Computed properties of TaIr2Co (Ama2)

This crystal was derived from WIr2Co (Ama2) by replacing W by Ta.

The geometry is from r2SCAN (our DFT code, 500 eV cutoff) under symmetry constraints. Values from the hybrid HSE06 (our DFT code), PBEsol (our DFT code) and the hybrid HSEsol+SOC (our DFT code) follow a separate relaxation.

Computing times, on virtual CPUs of a shared AMD EPYC server
Method | k-points | One run
r2SCAN (our DFT code) | 9×8×8 | 2.9 min on 1 CPU
PBEsol (our DFT code) | 9×8×8 | 83 s on 1 CPU
r2SCAN (our DFT code, second run) | 9×8×8 | 71 s on 1 CPU
rMS-RPBEl (VASP) | 9×8×8 | not given
HSE06 (our DFT code) | 7×7×7 | 1.7 min on 6 CPUs
HSEsol+SOC (our DFT code) | 7×7×7 | 9.6 min on 16 CPUs
PBEsol+DMFT (w2dynamics) | 8×8×8 | not given
One run is the wall time to compute the 8-atom cell from scratch, at fixed geometry with those k-points, plus any analysis of its bands, orbitals and charges, which differs between methods. DMFT's k-points and times are for primitive cells, which can have fewer atoms, and one run covers its bands and all the iterations of its loop.

The properties listed below are for a state with no moment on Co. HSE06 tends to make a metal's bands too wide and its moments too large, so a GGA is often nearer to measurement. HSEsol+SOC tends to make a metal's bands too wide and its moments too large, so a GGA is often nearer to measurement. HSEsol is HSE06's screened hybrid on PBEsol in place of PBE. The density of states is a broadened average over interpolated bands, and can be 20% or more from the value at the Fermi level itself.

data_TaIr2Co
_symmetry_space_group_name_H-M 'Ama2'
_symmetry_Int_Tables_number 40
_cell_length_a 4.372
_cell_length_b 9.438
_cell_length_c 5.403
_cell_angle_alpha 90
_cell_angle_beta 90
_cell_angle_gamma 90
loop_
_atom_site_label
_atom_site_fract_x
_atom_site_fract_y
_atom_site_fract_z
Co1 0.25 0.4221 0.2538
Ta1 0.25 0.1655 0.0039
Ir1 0.25 0.1614 0.5179
Ir2 0.75 0.0818 0.2636

Formation energy (eV/atom): r2SCAN gives −0.494, HSE06 gives −0.457, PBEsol gives −0.522
Volume per atom (Å³): r2SCAN gives 13.94, HSE06 gives 13.78, PBEsol gives 13.78, HSEsol+SOC gives 13.52
Bulk modulus (GPa): r2SCAN gives 321, HSE06 gives 332, PBEsol gives 325
Density of states at E_F (states/eV per atom): r2SCAN gives 0.52, HSE06 gives 0.35, PBEsol gives 0.57, HSEsol+SOC gives 0.35
Shear modulus (GPa): r2SCAN gives 171, HSE06 gives 182, PBEsol gives 174
Debye temperature from elasticity (K): r2SCAN gives 418, HSE06 gives 430, PBEsol gives 420

It has no band gap in r2SCAN, and the states at the Fermi level are mainly Co d and Ir d. It has none in HSE06 or HSEsol+SOC either. The machine-learned potential SevenNet-0 disagrees on the shear modulus, giving 58 GPa. Dynamical mean-field theory (PBEsol+DMFT in w2dynamics; U = 7.3 eV and J = 0.88 eV on Co d) describes the paramagnet at 600 K. Such results depend on U and J. The paramagnet is a Fermi liquid. It has a mass enhancement of 1.3 and no large unscreened d moment.

At 0 K, PBEsol finds no imaginary vibration at the zone centre.